Relaxed structures from a DFT study of Cu on Ti's site in Pb2ZrTiO6 (R3m)

They can include metastable forms and reference structures, such as a clean host or a free molecule. Learned potentials proposed many of the starting structures, and made any amorphous part.

A periodic cell (CuO78Pb26Ti12Zr13, charge -1, atomic moments summing to 1.9 μB), relaxed in r2SCAN:
130
Lattice="11.4679 -3.3105 4.7477 8.6009 1.6552 -9.4954 2.867 8.2762 9.4954" pbc="T T T"
O 9.963 2.445 -7.616
Cu 8.602 1.661 -6.338
O 7.138 0.811 -5.293
O 10.066 0.814 -5.295
O 12.911 0.828 -5.312
O 15.774 0.831 -5.32
O 8.601 3.353 -5.295
Pb 11.351 3.246 -4.806
Zr 11.464 0.005 -3.873
Zr 17.19 0.014 -3.878
Zr 8.602 4.966 -3.87
O 12.985 -0.874 -2.874
O 15.679 -0.872 -2.873
O 18.7 -0.874 -2.866
O 5.737 1.755 -2.862
O 11.462 1.757 -2.864
O 17.208 1.761 -2.87
O 7.083 4.09 -2.864
O 10.117 4.089 -2.864
O 12.804 4.087 -2.865
Pb 8.602 1.659 -2.454
Pb 14.335 1.667 -2.43
Pb 11.474 6.622 -2.436
Ti 14.34 -1.657 -1.498
Ti 5.734 3.318 -1.504
Ti 11.474 3.309 -1.502
Ti 17.208 3.316 -1.503
O 2.862 0.003 -0.572
O 8.596 0.001 -0.574
O 14.321 0.006 -0.58
O 4.298 2.481 -0.57
O 7.169 2.488 -0.571
O 10.031 2.483 -0.574
O 12.9 2.482 -0.566
O 15.758 2.497 -0.581
O 18.632 2.502 -0.563
O 11.464 4.972 -0.569
O 17.194 4.975 -0.575
O 10.037 7.453 -0.569
O 12.893 7.452 -0.573
Pb 17.318 -0.06 -0.057
Pb 5.745 -0.005 -0.027
Pb 11.48 0.009 -0.03
Pb 8.591 4.963 -0.022
Pb 14.349 4.953 -0.029
Zr 14.362 1.641 0.875
Zr 2.881 1.666 0.87
Zr 8.604 1.656 0.87
Zr 11.469 6.606 0.87
Zr 17.192 6.628 0.886
O 11.472 -1.554 1.876
O 4.387 0.774 1.875
O 7.085 0.778 1.871
O 10.124 0.775 1.873
O 12.824 0.772 1.872
O 15.862 0.77 1.881
O 2.861 3.414 1.877
O 8.604 3.407 1.872
O 14.34 3.402 1.87
O 20.073 3.416 1.88
O 7.244 5.721 1.876
O 9.945 5.748 1.877
O 12.988 5.74 1.876
O 15.69 5.722 1.876
O 18.721 5.744 1.871
O 11.469 8.358 1.883
Pb 8.604 -1.651 2.311
Pb 14.34 -1.648 2.312
Pb 5.743 3.325 2.319
Pb 11.475 3.311 2.322
Pb 17.197 3.313 2.316
Pb 8.71 8.349 2.338
Pb 14.234 8.338 2.341
Ti 5.728 0.002 3.246
Ti 11.471 0.004 3.249
Ti 14.336 4.969 3.248
Ti 20.07 4.969 3.249
Ti 8.603 4.975 3.251
O 10.036 -0.832 4.175
O 12.904 -0.831 4.175
O 5.744 1.661 4.166
O 11.47 1.657 4.174
O 17.204 1.661 4.177
O 7.168 4.135 4.179
O 10.033 4.125 4.166
O 12.905 4.121 4.166
O 15.769 4.131 4.175
O 18.631 4.141 4.173
O 4.309 4.155 4.167
O 8.596 6.616 4.187
O 14.34 6.613 4.184
O 20.07 6.627 4.176
Pb 8.604 1.685 4.721
Pb 14.326 1.678 4.72
Pb 5.747 6.616 4.716
Pb 17.19 6.626 4.722
Pb 11.467 6.761 4.69
Zr 5.706 3.298 5.622
Zr 11.468 3.334 5.63
Zr 17.214 3.321 5.633
Zr 8.604 8.281 5.625
O 7.241 2.433 6.617
O 15.685 2.438 6.617
O 9.931 2.465 6.618
O 12.998 2.459 6.619
O 5.725 5.063 6.619
O 11.469 5.074 6.628
O 17.179 5.074 6.623
O 4.385 7.396 6.623
O 7.076 7.398 6.624
O 10.118 7.401 6.632
O 12.813 7.405 6.63
Pb 11.471 -0.102 7.091
Pb 8.609 4.965 7.06
Pb 14.334 4.97 7.056
Ti 14.329 1.661 7.993
Ti 5.733 6.622 7.995
Ti 11.467 6.616 7.991
O 12.903 0.844 8.932
O 14.341 3.319 8.923
O 7.166 5.794 8.923
O 10.029 5.792 8.925
O 12.902 5.793 8.928
O 15.763 5.8 8.927
O 18.628 5.798 8.934
Pb 11.465 3.309 9.462
Zr 14.337 4.968 10.374
O 12.814 4.09 11.37
O 8.626 6.725 11.371
Pb 14.336 4.966 14.232

A periodic cell (CuO78Pb26Ti12Zr13, charge +1, atomic moments summing to 1.9 μB), relaxed in r2SCAN:
130
Lattice="11.4679 -3.3105 4.7477 8.6009 1.6552 -9.4954 2.867 8.2762 9.4954" pbc="T T T"
Cu 8.667 1.795 -6.514
O 8.579 3.421 -5.371
O 15.733 0.846 -5.315
O 12.779 0.891 -5.332
O 9.782 0.884 -5.145
O 8.34 0.717 -4.921
Pb 11.48 3.262 -4.748
Zr 17.196 -0.007 -3.867
Zr 8.624 4.926 -3.9
Zr 11.521 -0.067 -3.817
O 5.95 1.734 -2.976
O 15.635 -0.806 -2.889
O 17.227 1.772 -2.879
O 10.127 4.081 -2.853
O 12.812 4.094 -2.894
O 7.069 4.174 -2.853
O 12.971 -0.963 -2.837
O 18.648 -0.889 -2.836
O 11.496 1.73 -2.844
Pb 8.546 1.594 -2.475
Pb 14.366 1.685 -2.438
Pb 11.452 6.563 -2.434
Ti 14.391 -1.648 -1.483
Ti 5.762 3.298 -1.526
Ti 11.464 3.292 -1.484
Ti 17.225 3.294 -1.502
O 2.788 0.009 -0.573
O 8.596 -0.003 -0.555
O 14.342 -0.011 -0.565
O 4.331 2.427 -0.646
O 12.944 2.516 -0.57
O 15.782 2.463 -0.584
O 11.467 4.982 -0.58
O 17.15 4.986 -0.576
O 12.901 7.428 -0.565
O 10.041 7.465 -0.564
O 7.162 2.494 -0.546
O 10.084 2.51 -0.481
O 18.64 2.57 -0.536
Pb 8.693 4.934 -0.053
Pb 14.335 4.96 -0.051
Pb 5.769 -0.024 -0.046
Pb 11.458 0.034 -0.035
Pb 17.217 0.01 -0.05
Zr 2.916 1.668 0.824
Zr 8.595 1.655 0.881
Zr 14.359 1.668 0.878
Zr 11.488 6.651 0.895
O 15.856 0.707 1.84
O 1.297 0.974 1.765
O 2.938 3.446 1.844
O 11.544 8.426 1.835
O 11.526 -1.54 1.868
O 7.085 0.748 1.88
O 4.416 0.823 1.853
O 10.112 0.762 1.88
O 12.806 0.833 1.854
O 8.584 3.419 1.902
O 14.412 3.423 1.889
O 20.101 3.414 1.856
O 9.984 5.71 1.854
O 12.981 5.712 1.876
O 18.701 5.715 1.875
O 7.323 5.837 1.878
O 15.634 5.853 1.87
Pb 8.423 8.122 2.168
Pb 14.493 8.095 2.22
Pb 8.602 -1.635 2.323
Pb 14.253 -1.613 2.277
Pb 5.716 3.268 2.306
Pb 11.491 3.328 2.294
Pb 17.308 3.264 2.28
Ti 5.705 0.001 3.246
Ti 11.459 0.023 3.243
Ti 8.619 4.947 3.242
Ti 20.091 4.965 3.229
Ti 14.353 4.95 3.255
O 12.956 -0.744 4.125
O 8.761 6.709 4.135
O 10.04 -0.834 4.17
O 17.173 1.641 4.17
O 5.721 1.677 4.152
O 11.461 1.668 4.181
O 12.934 4.116 4.183
O 18.654 4.124 4.151
O 4.34 4.189 4.166
O 7.194 4.188 4.191
O 10.059 4.16 4.184
O 15.809 4.207 4.196
O 20.014 6.627 4.176
O 14.312 6.655 4.159
Pb 8.593 1.642 4.719
Pb 14.308 1.657 4.688
Pb 11.441 6.492 4.672
Pb 17.268 6.55 4.692
Pb 5.55 6.553 4.668
Zr 5.735 3.318 5.626
Zr 11.471 3.285 5.638
Zr 17.201 3.271 5.589
Zr 8.504 8.176 5.677
O 7.236 2.421 6.613
O 9.912 2.493 6.627
O 13.022 2.456 6.622
O 15.707 2.484 6.637
O 5.735 5.068 6.63
O 17.373 5.053 6.604
O 4.36 7.371 6.618
O 10.102 7.372 6.629
O 12.799 7.404 6.615
O 11.475 5.034 6.659
O 7.048 7.434 6.666
Pb 11.495 -0.097 7.034
Pb 8.611 4.896 7.066
Pb 14.336 4.942 7.067
Ti 14.329 1.644 7.972
Ti 5.708 6.613 8.008
Ti 11.477 6.621 7.975
O 12.926 0.865 8.927
O 14.379 3.322 8.925
O 15.877 5.727 8.935
O 7.154 5.83 8.939
O 10.04 5.803 8.945
O 12.948 5.82 8.905
O 18.826 5.874 8.88
Pb 2.892 8.252 9.422
Pb 11.488 3.259 9.452
Zr 8.633 4.953 10.346
Zr 14.323 4.978 10.369
O 12.795 4.135 11.371
O 8.524 6.713 11.388

A periodic cell (CuO78Pb26Ti12Zr13, charge -2, atomic moments summing to 1 μB), relaxed in r2SCAN:
130
Lattice="11.4679 -3.3105 4.7477 8.6009 1.6552 -9.4954 2.867 8.2762 9.4954" pbc="T T T"
O 9.935 2.473 -7.548
Cu 8.633 1.688 -6.253
O 7.191 0.747 -5.27
O 10.106 0.67 -5.263
O 12.934 0.773 -5.298
O 8.379 3.493 -5.271
Pb 11.464 3.317 -4.758
Zr 17.147 0.055 -3.891
Zr 11.474 0.006 -3.84
Zr 8.605 4.974 -3.838
O 12.97 -0.938 -2.85
O 18.591 -0.942 -2.945
O 15.63 -0.798 -2.863
O 5.842 1.762 -2.864
O 11.57 1.764 -2.858
O 10.077 4.016 -2.86
O 12.763 4.159 -2.887
O 17.296 1.769 -2.828
O 7.027 4.191 -2.837
Pb 14.325 1.641 -2.409
Pb 8.549 1.656 -2.424
Pb 11.467 6.636 -2.436
Ti 14.361 -1.666 -1.488
Ti 5.71 3.322 -1.489
Ti 11.464 3.286 -1.487
Ti 17.2 3.335 -1.494
O 2.794 -0.002 -0.556
O 8.532 0.009 -0.568
O 14.258 0.015 -0.573
O 10.062 2.421 -0.567
O 7.21 2.536 -0.578
O 12.935 2.542 -0.56
O 15.784 2.473 -0.558
O 11.392 4.952 -0.594
O 17.093 5.011 -0.587
O 12.921 7.373 -0.584
O 10.044 7.481 -0.576
O 4.338 2.4 -0.543
O 18.659 2.667 -0.524
Pb 17.389 -0.06 -0.073
Pb 5.706 0.005 -0.026
Pb 11.483 -0.01 -0.02
Pb 8.569 4.939 -0.013
Pb 14.4 4.899 -0.018
Pb 11.429 9.902 0.058
Zr 8.59 1.641 0.884
Zr 14.368 1.616 0.89
Zr 2.837 1.669 0.903
Zr 11.491 6.538 0.861
Zr 17.182 6.636 0.892
O 11.435 8.287 1.797
O 11.541 -1.548 1.886
O 4.318 0.688 1.876
O 10.092 0.729 1.88
O 15.808 0.707 1.938
O 12.785 0.832 1.883
O 7.016 0.855 1.875
O 2.922 3.408 1.908
O 8.664 3.392 1.866
O 14.41 3.385 1.868
O 20.132 3.457 1.884
O 7.2 5.636 1.896
O 12.966 5.673 1.918
O 18.678 5.696 1.864
O 9.906 5.772 1.884
O 15.667 5.752 1.887
Pb 8.588 -1.691 2.312
Pb 14.32 -1.655 2.337
Pb 11.472 3.272 2.34
Pb 17.195 3.301 2.328
Pb 5.736 3.369 2.312
Pb 8.877 8.412 2.276
Pb 14.24 8.371 2.367
Ti 5.711 0.019 3.247
Ti 11.456 0 3.268
Ti 8.616 4.99 3.26
Ti 14.343 4.965 3.266
Ti 20.064 4.958 3.256
O 10.04 -0.858 4.169
O 7.175 -0.753 4.163
O 12.927 -0.784 4.195
O 11.411 1.649 4.19
O 17.156 1.637 4.217
O 5.616 1.664 4.175
O 12.947 4.04 4.181
O 7.2 4.055 4.174
O 10.046 4.122 4.17
O 15.801 4.126 4.182
O 18.649 4.086 4.186
O 4.331 4.215 4.18
O 14.371 6.549 4.242
O 8.549 6.579 4.233
O 19.977 6.638 4.158
Pb 11.497 6.907 4.641
Pb 8.64 1.74 4.712
Pb 14.318 1.707 4.738
Pb 5.735 6.639 4.725
Pb 17.156 6.623 4.728
Zr 5.73 3.316 5.623
Zr 11.478 3.37 5.644
Zr 8.592 8.285 5.619
Zr 17.219 3.331 5.655
O 7.207 2.375 6.612
O 12.968 2.412 6.631
O 9.894 2.535 6.614
O 15.663 2.482 6.631
O 5.811 5.071 6.619
O 17.223 5.073 6.644
O 4.351 7.336 6.625
O 10.098 7.365 6.636
O 7.044 7.466 6.644
O 11.53 5.058 6.692
O 12.801 7.433 6.662
Pb 11.412 -0.087 7.115
Pb 8.613 5.005 7.062
Pb 14.331 5.011 7.07
Ti 14.314 1.675 8.005
Ti 5.722 6.624 8.011
Ti 11.463 6.617 7.994
O 14.289 3.333 8.935
O 10.044 5.761 8.935
O 15.797 5.76 8.947
O 7.189 5.864 8.935
O 12.939 0.814 8.964
O 12.931 5.865 8.956
O 18.654 5.853 8.961
Pb 11.436 3.297 9.463
Zr 14.327 4.971 10.386
O 12.779 4.168 11.392
O 8.675 6.725 11.379

A periodic cell (CuO78Pb26Ti12Zr13, atomic moments summing to 2.8 μB), relaxed in r2SCAN:
130
Lattice="11.4679 -3.3105 4.7477 8.6009 1.6552 -9.4954 2.867 8.2762 9.4954" pbc="T T T"
O 9.959 2.445 -7.612
Cu 8.602 1.663 -6.333
O 7.141 0.813 -5.286
O 10.07 0.825 -5.293
O 12.912 0.826 -5.305
O 15.775 0.831 -5.315
O 8.609 3.354 -5.293
Pb 11.343 3.243 -4.797
Zr 11.462 0.001 -3.865
Zr 17.189 0.016 -3.873
Zr 8.598 4.969 -3.862
O 12.984 -0.876 -2.868
O 15.677 -0.872 -2.869
O 18.698 -0.877 -2.859
O 5.735 1.756 -2.855
O 11.46 1.757 -2.858
O 17.205 1.763 -2.866
O 7.081 4.09 -2.857
O 10.113 4.087 -2.857
O 12.802 4.087 -2.856
Pb 8.604 1.661 -2.447
Pb 14.338 1.67 -2.422
Pb 11.477 6.625 -2.43
Ti 14.337 -1.656 -1.492
Ti 5.732 3.32 -1.496
Ti 11.472 3.311 -1.496
Ti 17.204 3.317 -1.497
O 2.86 0.006 -0.568
O 8.595 0.003 -0.569
O 14.32 0.009 -0.576
O 4.297 2.484 -0.563
O 7.169 2.488 -0.567
O 10.031 2.484 -0.569
O 12.9 2.483 -0.562
O 15.757 2.497 -0.575
O 18.631 2.5 -0.559
O 11.463 4.974 -0.564
O 17.192 4.976 -0.57
O 10.037 7.454 -0.563
O 12.892 7.453 -0.567
Pb 17.307 -0.052 -0.044
Pb 0.005 0.002 -0.004
Pb 5.745 -0.003 -0.018
Pb 11.48 0.013 -0.022
Pb 8.593 4.966 -0.014
Pb 14.351 4.959 -0.021
Zr 14.357 1.643 0.88
Zr 2.878 1.667 0.876
Zr 8.601 1.655 0.877
Zr 11.466 6.606 0.878
Zr 17.19 6.628 0.892
O 11.469 -1.552 1.881
O 4.384 0.773 1.882
O 7.083 0.778 1.876
O 10.122 0.775 1.878
O 12.822 0.774 1.878
O 15.86 0.768 1.884
O 2.857 3.417 1.884
O 8.601 3.408 1.878
O 14.339 3.403 1.876
O 20.07 3.418 1.886
O 7.242 5.718 1.881
O 9.944 5.745 1.883
O 12.988 5.738 1.881
O 15.689 5.722 1.882
O 18.719 5.742 1.877
O 11.468 8.36 1.89
Pb 8.606 -1.648 2.318
Pb 14.34 -1.644 2.318
Pb 5.746 3.326 2.328
Pb 11.475 3.314 2.33
Pb 17.198 3.318 2.325
Pb 8.715 8.359 2.35
Pb 14.242 8.338 2.351
Ti 5.726 0.002 3.253
Ti 11.469 0.005 3.254
Ti 8.598 4.976 3.257
Ti 14.333 4.968 3.253
Ti 20.068 4.97 3.255
O 10.035 -0.831 4.181
O 12.905 -0.828 4.179
O 5.744 1.663 4.171
O 11.467 1.66 4.179
O 17.2 1.664 4.181
O 7.166 4.136 4.185
O 10.032 4.125 4.171
O 12.904 4.122 4.172
O 15.769 4.133 4.18
O 18.63 4.141 4.179
O 4.309 4.157 4.171
O 8.594 6.616 4.193
O 14.336 6.616 4.187
O 20.068 6.629 4.18
Pb 8.603 1.687 4.728
Pb 14.328 1.68 4.729
Pb 5.748 6.617 4.724
Pb 17.195 6.628 4.728
Pb 11.464 6.753 4.703
Zr 5.701 3.297 5.628
Zr 11.465 3.332 5.635
Zr 17.211 3.321 5.639
Zr 8.602 8.282 5.63
O 7.238 2.432 6.622
O 15.682 2.439 6.623
O 9.928 2.466 6.625
O 12.996 2.459 6.626
O 5.723 5.064 6.624
O 11.465 5.077 6.629
O 17.175 5.075 6.628
O 4.384 7.396 6.628
O 7.075 7.398 6.63
O 10.116 7.4 6.638
O 12.81 7.405 6.637
Pb 11.476 -0.09 7.101
Pb 8.608 4.967 7.068
Pb 14.336 4.971 7.066
Ti 14.329 1.664 8.001
Ti 5.731 6.622 8.001
Ti 11.466 6.617 7.999
O 12.901 0.848 8.939
O 14.34 3.323 8.927
O 7.166 5.793 8.928
O 10.028 5.791 8.93
O 12.9 5.791 8.932
O 15.761 5.801 8.932
O 18.628 5.8 8.939
Pb 11.466 3.315 9.47
Zr 14.335 4.969 10.38
O 12.812 4.09 11.376
O 8.622 6.726 11.377

A periodic cell (CuO36Pb12Ti5Zr6, charge -3), relaxed in r2SCAN:
60
Lattice="5.7339 -6.621 -4.7477 -2.867 8.2762 -4.7477 5.7339 6.621 4.7477" pbc="T T T"
Pb 2.874 1.682 -9.39
O 4.233 2.62 -7.76
Pb 2.973 4.801 -7.235
Cu 2.414 1.853 -5.482
O 5.61 -1.643 -5.348
O 4.552 1 -5.264
O 3.061 3.564 -5.324
O 4.371 5.825 -5.283
O 1.488 5.929 -5.291
O 7.216 5.924 -5.344
Pb 5.444 3.198 -4.951
Zr 8.519 4.881 -3.953
Zr 5.717 -0.011 -3.89
Zr 2.831 5.045 -3.857
O 8.819 6.621 -3.035
O 7.049 8.895 -2.963
O 3.025 -3.201 -2.86
O 7.16 -1.046 -2.889
O 4.103 -0.711 -2.887
O 5.948 1.731 -2.871
O 4.283 3.927 -2.877
O 1.303 4.175 -2.909
O 3.075 6.786 -2.857
O 4.126 9.263 -2.946
O 7.012 4.271 -2.777
O 1.443 8.944 -2.842
Pb 8.515 1.636 -2.52
Pb 2.808 1.685 -2.499
Pb -0.391 6.844 -2.492
Pb 5.928 6.79 -2.514
Ti 2.892 -1.662 -1.512
Ti 8.593 -1.646 -1.531
Ti -0.009 3.35 -1.546
Ti 5.71 3.377 -1.549
Ti 2.863 8.245 -1.525
O 2.724 -0.018 -0.578
O 8.407 0.064 -0.649
O 4.398 2.29 -0.633
O 10.122 2.424 -0.578
O 7.203 2.636 -0.584
O 1.511 2.653 -0.609
O 7.165 6.931 -0.586
O 4.458 7.645 -0.606
O 2.816 9.932 -0.622
O 4.395 12.246 -0.616
O 5.44 4.858 -0.462
O 1.676 7.336 -0.436
Pb 5.821 0.029 -0.103
Pb 2.811 4.995 -0.1
Pb 8.577 5.047 -0.128
Pb 5.681 9.95 -0.098
Zr 2.961 1.685 0.801
Zr 8.602 1.739 0.798
Zr 5.698 6.603 0.873
O 4.051 5.923 1.834
O 4.306 10.561 1.82
O 2.987 3.423 1.856
O 7.137 5.569 1.876
O 5.892 8.358 1.86
Pb 5.812 3.311 2.262

A periodic cell (CuO78Pb26Ti12Zr13, charge -3), relaxed in r2SCAN:
130
Lattice="11.4679 -3.3105 4.7477 8.6009 1.6552 -9.4954 2.867 8.2762 9.4954" pbc="T T T"
Pb 8.588 1.679 -9.356
Cu 8.163 1.863 -5.448
O 8.822 3.577 -5.32
O 13.1 0.717 -5.183
O 10.269 0.985 -5.205
Pb 11.223 3.192 -4.894
Zr 17.166 0.072 -3.892
Zr 11.476 -0.005 -3.844
Zr 8.606 5.029 -3.832
O 18.555 -0.978 -2.922
O 15.595 -0.737 -2.906
O 5.884 1.735 -2.87
O 10.058 3.965 -2.852
O 7.05 4.169 -2.886
O 12.943 -1.002 -2.826
O 11.653 1.747 -2.819
O 17.309 1.784 -2.838
O 12.783 4.229 -2.769
Pb 8.584 1.659 -2.448
Pb 14.294 1.662 -2.443
Pb 11.505 6.639 -2.443
Ti 14.359 -1.667 -1.491
Ti 11.478 3.295 -1.517
Ti 17.237 3.3 -1.484
Ti 5.769 3.358 -1.511
O 15.886 -2.319 -0.56
O 2.818 -0.007 -0.571
O 14.252 0.03 -0.582
O 4.413 2.404 -0.591
O 10.111 2.356 -0.567
O 15.812 2.45 -0.556
O 7.26 2.612 -0.576
O 11.309 4.936 -0.566
O 17.103 4.987 -0.568
O 12.983 7.268 -0.604
O 10.069 7.534 -0.556
O 8.463 -0.012 -0.547
O 12.962 2.587 -0.534
O 18.672 2.609 -0.509
Pb 5.792 -0.014 -0.017
Pb 11.511 0.009 -0.034
Pb 17.195 -0.031 -0.04
Pb 8.583 4.939 -0.022
Pb 14.369 4.946 -0.049
Zr 2.966 1.727 0.84
Zr 8.635 1.648 0.873
Zr 14.359 1.667 0.876
Zr 11.464 6.529 0.851
Zr 17.17 6.647 0.892
O 1.402 0.928 1.753
O 11.631 8.276 1.768
O 11.625 -1.54 1.89
O 4.35 0.699 1.922
O 10.088 0.685 1.888
O 15.814 0.661 1.874
O 7.034 0.922 1.852
O 12.772 0.895 1.859
O 2.938 3.438 1.917
O 8.753 3.405 1.855
O 14.472 3.383 1.908
O 20.191 3.464 1.916
O 7.185 5.597 1.886
O 12.947 5.605 1.882
O 18.64 5.645 1.868
O 15.666 5.768 1.894
O 9.882 5.864 1.933
Pb 8.583 -1.644 2.299
Pb 14.337 -1.647 2.294
Pb 5.796 3.307 2.322
Pb 11.488 3.281 2.333
Pb 17.166 3.424 2.313
Pb 8.857 8.434 2.262
Pb 13.916 8.561 2.293
Ti 5.701 -0.001 3.271
Ti 11.49 0.002 3.265
Ti 8.596 4.988 3.271
Ti 14.334 5.019 3.26
Ti 20.083 4.985 3.262
O 7.282 -0.687 4.122
O 13.019 -0.693 4.149
O 7.232 3.964 4.145
O 19.937 6.664 4.142
O 10.127 -0.875 4.211
O 5.68 1.654 4.189
O 11.419 1.673 4.18
O 17.141 1.674 4.172
O 12.975 4.038 4.186
O 18.681 4.093 4.196
O 10.088 4.206 4.188
O 15.82 4.216 4.194
O 4.388 4.277 4.173
O 14.245 6.601 4.234
O 10.035 8.601 4.198
O 8.373 6.496 4.306
Pb 8.572 1.725 4.713
Pb 14.347 1.775 4.712
Pb 5.736 6.568 4.694
Pb 11.454 6.689 4.697
Pb 17.184 6.673 4.715
Zr 5.68 3.275 5.625
Zr 11.473 3.326 5.646
Zr 17.244 3.352 5.647
Zr 8.574 8.24 5.656
O 7.209 2.377 6.612
O 12.979 2.406 6.625
O 9.898 2.562 6.642
O 15.653 2.554 6.601
O 5.889 5.063 6.578
O 6.954 7.515 6.63
O 12.739 7.527 6.649
O 11.601 5.056 6.672
O 17.303 5.071 6.672
O 4.294 7.258 6.656
O 10.035 7.259 6.673
Pb 11.573 -0.201 7.011
Pb 8.572 4.915 7.048
Pb 14.355 4.971 7.066
Ti 14.335 1.683 8.011
Ti 5.735 6.632 8.003
Ti 11.465 6.606 8.007
O 14.306 3.38 8.913
O 7.226 5.867 8.918
O 12.975 5.907 8.946
O 12.979 0.923 9.008
O 10.107 5.693 8.967
O 15.863 5.753 8.993
Pb 11.447 3.337 9.459
Zr 14.346 4.975 10.398
O 12.747 4.214 11.363
O 8.784 6.738 11.373

A periodic cell (CuO36Pb12Ti5Zr6, charge -1, atomic moments summing to 1.9 μB), relaxed in r2SCAN:
60
Lattice="5.7339 -6.621 -4.7477 -2.867 8.2762 -4.7477 5.7339 6.621 4.7477" pbc="T T T"
O 4.257 2.467 -7.583
Pb 2.856 4.833 -7.156
Cu 2.866 1.658 -6.346
O 5.68 -1.645 -5.299
O 4.335 0.823 -5.286
O 2.958 3.349 -5.287
O 1.444 5.79 -5.301
O 4.34 5.799 -5.272
O 7.219 5.841 -5.324
Pb 5.47 3.193 -4.87
Pb 2.933 -1.458 -4.832
Zr 5.794 -0.025 -3.861
Zr 8.532 4.919 -3.889
Zr 2.842 4.991 -3.844
O 4.189 -0.817 -2.862
O 5.634 1.745 -2.862
O 8.679 6.71 -2.879
O 4.285 9.018 -2.868
O 1.559 9.081 -2.86
O 7.257 9.071 -2.865
O 7.275 -0.862 -2.825
O 1.338 4.077 -2.841
O 4.336 4.052 -2.849
O 7.077 4.096 -2.792
O 2.903 6.735 -2.849
Pb 3.031 1.687 -2.469
Pb -0.199 6.616 -2.452
Pb 8.747 1.598 -2.445
Pb 5.734 6.798 -2.438
Ti 8.594 -1.664 -1.491
Ti 2.89 -1.645 -1.496
Ti 0.038 3.318 -1.485
Ti 5.787 3.351 -1.524
Ti 2.833 8.284 -1.497
O 8.637 0.006 -0.561
O 4.28 2.481 -0.566
O 10.037 2.479 -0.57
O 4.296 7.454 -0.558
O 2.942 9.948 -0.566
O 2.872 0.003 -0.542
O 7.115 2.445 -0.525
O 1.404 2.492 -0.522
O 5.645 4.942 -0.519
O 7.175 7.388 -0.548
O 1.461 7.476 -0.516
O 4.332 12.419 -0.543
Pb 2.995 4.98 -0.053
Pb 5.79 0.036 -0.023
Pb 5.701 9.976 -0.032
Zr 8.608 1.721 0.849
Zr 2.91 1.673 0.855
Zr 5.788 6.657 0.857
O 2.905 3.426 1.885
O 8.631 3.415 1.911
O 7.223 5.706 1.907
O 4.223 5.79 1.869
O 5.636 8.394 1.889
O 4.377 10.76 1.872
Pb 5.775 3.415 2.311
Pb 5.746 6.61 4.72

A periodic cell (CuO78Pb26Ti12Zr13, charge -1, atomic moments summing to 1.9 μB), relaxed in r2SCAN:
130
Lattice="11.4679 -3.3105 4.7477 8.6009 1.6552 -9.4954 2.867 8.2762 9.4954" pbc="T T T"
O 9.975 2.454 -7.615
Cu 8.606 1.654 -6.344
O 7.163 0.776 -5.295
O 10.09 0.838 -5.303
O 12.931 0.826 -5.294
O 15.785 0.826 -5.321
O 8.675 3.348 -5.296
Pb 11.246 3.196 -4.863
Zr 11.479 -0.008 -3.871
Zr 17.198 0.015 -3.881
Zr 8.594 4.974 -3.867
O 12.998 -0.871 -2.868
O 15.694 -0.879 -2.877
O 18.716 -0.868 -2.863
O 11.427 1.748 -2.866
O 5.713 1.762 -2.859
O 17.206 1.761 -2.875
O 7.077 4.094 -2.867
O 10.107 4.085 -2.862
O 12.813 4.085 -2.826
Pb 8.667 1.666 -2.452
Pb 14.355 1.668 -2.43
Pb 11.477 6.63 -2.442
Ti 14.338 -1.659 -1.498
Ti 5.748 3.317 -1.496
Ti 11.487 3.317 -1.517
Ti 17.213 3.318 -1.508
O 2.867 0.001 -0.568
O 8.607 -0.003 -0.575
O 14.35 0.003 -0.578
O 4.299 2.485 -0.57
O 7.167 2.495 -0.562
O 10.029 2.479 -0.578
O 12.896 2.462 -0.573
O 15.762 2.493 -0.581
O 18.635 2.486 -0.569
O 11.456 4.967 -0.561
O 17.197 4.969 -0.571
O 12.903 7.441 -0.581
O 10.047 7.46 -0.572
Pb 5.762 -0.006 -0.024
Pb 11.474 0.007 -0.03
Pb 17.247 -0.035 -0.037
Pb 8.594 4.945 -0.023
Pb 14.359 4.971 -0.029
Zr 14.349 1.65 0.875
Zr 2.894 1.669 0.867
Zr 8.612 1.654 0.866
Zr 11.463 6.604 0.865
Zr 17.198 6.63 0.887
O 11.468 -1.557 1.874
O 4.401 0.788 1.883
O 7.096 0.772 1.859
O 10.129 0.775 1.874
O 12.827 0.767 1.871
O 15.861 0.777 1.869
O 2.869 3.416 1.881
O 8.613 3.405 1.872
O 14.337 3.406 1.87
O 20.077 3.416 1.882
O 7.246 5.713 1.878
O 9.951 5.746 1.882
O 15.699 5.716 1.875
O 18.723 5.746 1.874
O 12.997 5.757 1.873
O 11.517 8.361 1.876
Pb 14.352 -1.651 2.309
Pb 8.618 -1.648 2.304
Pb 5.75 3.311 2.322
Pb 11.467 3.307 2.325
Pb 17.191 3.316 2.319
Pb 14.208 8.304 2.32
Pb 8.682 8.351 2.352
Ti 5.724 -0.006 3.25
Ti 11.479 0.004 3.249
Ti 14.334 4.966 3.248
Ti 20.074 4.97 3.246
Ti 8.6 4.973 3.258
O 10.045 -0.839 4.174
O 12.911 -0.832 4.176
O 5.78 1.662 4.166
O 11.48 1.656 4.172
O 17.204 1.667 4.175
O 7.176 4.133 4.187
O 10.038 4.125 4.165
O 12.91 4.118 4.166
O 15.772 4.137 4.175
O 18.635 4.144 4.169
O 4.326 4.167 4.164
O 8.581 6.609 4.196
O 14.341 6.617 4.181
O 20.077 6.627 4.174
Pb 11.479 -3.303 4.728
Pb 8.576 1.693 4.71
Pb 14.331 1.679 4.722
Pb 5.756 6.59 4.715
Pb 17.214 6.62 4.721
Pb 11.46 6.759 4.692
Zr 5.684 3.281 5.622
Zr 11.465 3.33 5.63
Zr 17.218 3.318 5.634
Zr 8.614 8.29 5.63
O 7.237 2.426 6.618
O 9.923 2.471 6.618
O 13.003 2.462 6.62
O 15.683 2.45 6.612
O 5.734 5.059 6.612
O 11.476 5.062 6.64
O 17.193 5.071 6.624
O 4.385 7.388 6.626
O 7.081 7.398 6.623
O 10.111 7.381 6.635
O 12.808 7.409 6.623
Pb 11.459 -0.107 7.082
Pb 14.325 4.946 7.059
Pb 8.601 4.961 7.056
Ti 14.329 1.653 7.996
Ti 5.741 6.622 7.991
Ti 11.468 6.611 7.99
O 12.91 0.849 8.938
O 14.339 3.32 8.92
O 7.167 5.782 8.921
O 10.03 5.791 8.928
O 12.905 5.788 8.924
O 15.77 5.803 8.927
O 18.643 5.802 8.926
Pb 11.473 3.321 9.465
Zr 14.348 4.969 10.371
O 12.82 4.092 11.365
O 8.628 6.728 11.373
